Computed properties of NbVSi3C5 (P3m1)

NbVSi3C5 was built from NbWSi3C5 (P3m1; itself made from SiC by substitution) by replacing W by V.

We optimised the atoms and lattice with plane-wave PBEsol in VASP, keeping the symmetry. For comparison we relaxed it with the machine-learned potential SevenNet-l3i5.

Computing times, on virtual CPUs of a shared Intel Xeon server
Method | k-points | One run
PBEsol (VASP) | 12×12×3 | 2.8 min on 1 CPU
r2SCAN (VASP) | 12×12×3 | 2.2 min on 4 CPUs
SevenNet-l3i5 | n/a | 1 s on 1 CPU
One run is the wall time to compute the 10-atom cell from scratch, at fixed geometry with those k-points, plus any analysis of its bands, orbitals and charges, which differs between methods.

A machine-learned potential finds that this structure, once disturbed, distorts and gains at least 87 meV per atom. The formation energy's elemental references include diamond-cubic C. The density of states is a broadened average over interpolated bands, and can be 20% or more from the value at the Fermi level itself.

The crystal is trigonal, P3m1 (No. 156), with a = 3.118 Å, c = 13.296 Å. Its sites are C 1a (0, 0, 0.0425), 1c (2/3, 1/3, 0.6654), 1b (1/3, 2/3, 0.8543), 1a (0, 0, 0.4654), 1b (1/3, 2/3, 0.2308); Si 1a (0, 0, 0.1865), 1b (1/3, 2/3, 0.9970), 1c (2/3, 1/3, 0.8078); Nb 1b (1/3, 2/3, 0.3920); V 1a (0, 0, 0.6083).

Property | Method and value
Formation energy (eV/atom) | PBEsol gives −0.022, SevenNet-l3i5 gives −0.046
Volume per atom (Å³) | PBEsol gives 11.19, SevenNet-l3i5 gives 11.42
Bulk modulus (GPa) | SevenNet-l3i5 gives 189
Density of states at E_F (states/eV per atom) | PBEsol gives 0.35

It has no band gap in PBEsol, and the states at the Fermi level are mainly V d and Nb d.

At 0 K, SevenNet-l3i5 finds no imaginary vibration in a supercell of 40 atoms.